Relaxed structures: Co2Pd3Ni3

In Co2Pd3Ni3, one Pd atom in 9 (next to 4 Co, 5 Ni and 3 Pd) was replaced by Al or Cu. All runs used one cell of 24 atoms, in which the atoms and the lattice relaxed.

Co2Pd3Ni3 (Cm), spin-polarized, relaxed in PBEsol:
{"group": "Cm", "cell": {"a": 10.958, "b": 2.619, "c": 8.607, "beta": 128.25}, "sites": [["Co", "2a", 0.1345, 0.5, 0.8787], ["Co", "2a", 0.3626, 0, 0.1141], ["Ni", "2a", 0.2471, 0, 0.7535], ["Ni", "2a", 0.2513, 0.5, 0.2365], ["Ni", "2a", 0.3808, 0.5, 0.6408], ["Pd", "2a", 0.1332, 0, 0.3785], ["Pd", "2a", 0.4924, 0, 0.5024], ["Pd", "2a", 0.498, 0.5, 0.9955]]}

Al substituting for Pd (next to 4 Co, 5 Ni and 3 Pd) in Co2Pd3Ni3 (Cm), 1 in 9, spin-polarized, relaxed in PBEsol:
24
Lattice="5.5109 -3.8925 -0.0493 -5.5109 -3.8925 0.0493 -0.2309 3.8925 -6.7253" pbc="T T T"
Al -0.228 -3.892 -6.72
Pd -0.235 -1.353 -6.696
Pd -0.235 1.353 -6.696
Co -2.375 -2.602 -5.879
Co 3.136 -1.291 -5.928
Co -2.338 0 -5.887
Ni 1.245 -2.625 -5.094
Ni 1.236 0 -5.088
Ni -4.266 -1.267 -5.045
Ni -0.806 -3.892 -4.372
Ni -0.811 -1.289 -4.289
Ni -0.811 1.289 -4.289
Pd -2.774 -2.601 -3.356
Pd 2.736 -1.291 -3.406
Pd -2.785 0 -3.356
Pd 0.526 -5.19 -2.559
Pd 0.526 -2.595 -2.559
Pd 0.543 0 -2.468
Ni -1.506 -3.892 -1.569
Ni 3.988 -2.623 -1.621
Ni -1.523 -1.27 -1.571
Co 2.097 -3.892 -0.783
Co 2.15 -1.3 -0.793
Co -3.36 -2.592 -0.743

Al substituting for Pd (next to 4 Co, 5 Ni and 3 Pd) in Co2Pd3Ni3 (Cm), 1 in 9, spin-polarized, relaxed in r2SCAN:
24
Lattice="5.4624 -3.9557 -0.0952 -5.4624 -3.9557 0.0952 -0.1739 3.9557 -6.8427" pbc="T T T"
Al 5.272 0 -6.935
Pd -0.165 -1.377 -6.813
Pd -0.165 1.377 -6.813
Co -2.326 -2.606 -5.954
Co 3.136 -1.349 -6.049
Co -2.276 0 -5.96
Ni 1.251 -2.692 -5.177
Ni 1.29 0 -5.181
Ni -4.212 -1.264 -5.082
Ni -0.784 -3.956 -4.471
Ni -0.758 -1.284 -4.384
Ni -0.758 1.284 -4.384
Pd 2.752 -1.313 -3.489
Pd -2.71 -2.643 -3.394
Pd -2.719 0 -3.392
Pd 0.527 -5.269 -2.61
Pd 0.527 -2.643 -2.61
Pd 0.561 0 -2.506
Ni 3.972 -2.67 -1.677
Ni -1.488 -3.956 -1.579
Ni -1.49 -1.286 -1.581
Co 2.117 -3.956 -0.81
Co 2.147 -1.309 -0.832
Co -3.316 -2.647 -0.737

Cu substituting for Pd (next to 4 Co, 5 Ni and 3 Pd) in Co2Pd3Ni3 (Cm), 1 in 9, spin-polarized, relaxed in PBEsol:
24
Lattice="5.4726 -3.8984 -0.0561 -5.4726 -3.8984 0.0561 -0.2212 3.8984 -6.7338" pbc="T T T"
Cu -0.22 -3.898 -6.716
Pd -0.223 -1.337 -6.704
Pd -0.223 1.337 -6.704
Co -2.321 -2.614 -5.894
Co 3.152 -1.285 -5.95
Co -2.322 0 -5.894
Ni 1.245 -2.623 -5.109
Ni -4.228 -1.276 -5.053
Ni 1.243 0 -5.086
Ni -0.795 -3.898 -4.369
Ni -0.796 -1.292 -4.305
Ni -0.796 1.292 -4.305
Pd -2.749 -2.6 -3.357
Pd 2.724 -1.299 -3.413
Pd -2.754 0 -3.354
Pd 0.521 -5.197 -2.563
Pd 0.521 -2.6 -2.563
Pd 0.532 0 -2.495
Ni -1.505 -3.898 -1.57
Ni 3.965 -2.619 -1.613
Ni -1.508 -1.28 -1.557
Co 2.087 -3.898 -0.785
Co 2.1 -1.294 -0.788
Co -3.373 -2.605 -0.731

Cu substituting for Pd (next to 4 Co, 5 Ni and 3 Pd) in Co2Pd3Ni3 (Cm), 1 in 9, spin-polarized, relaxed in r2SCAN:
24
Lattice="5.4886 -3.9272 -0.0761 -5.4886 -3.9272 0.0761 -0.1981 3.9272 -6.8202" pbc="T T T"
Pd -0.21 -1.352 -6.789
Pd -0.21 1.352 -6.789
Cu -5.669 0 -6.723
Co -2.317 -2.663 -5.965
Co 3.172 -1.264 -6.041
Co -2.331 0 -5.97
Ni 1.254 -2.636 -5.161
Ni -4.234 -1.292 -5.085
Ni 1.261 0 -5.15
Ni -0.775 -3.927 -4.429
Ni -0.782 -1.288 -4.364
Ni -0.782 1.288 -4.364
Pd 2.758 -1.308 -3.47
Pd -2.731 -2.619 -3.394
Pd -2.744 0 -3.399
Pd 0.528 -5.235 -2.596
Pd 0.528 -2.62 -2.596
Pd 0.547 0 -2.526
Ni -1.504 -3.927 -1.592
Ni 3.985 -2.655 -1.646
Ni -1.503 -1.272 -1.57
Co 2.078 -3.927 -0.822
Co 2.131 -1.304 -0.797
Co -3.358 -2.623 -0.721
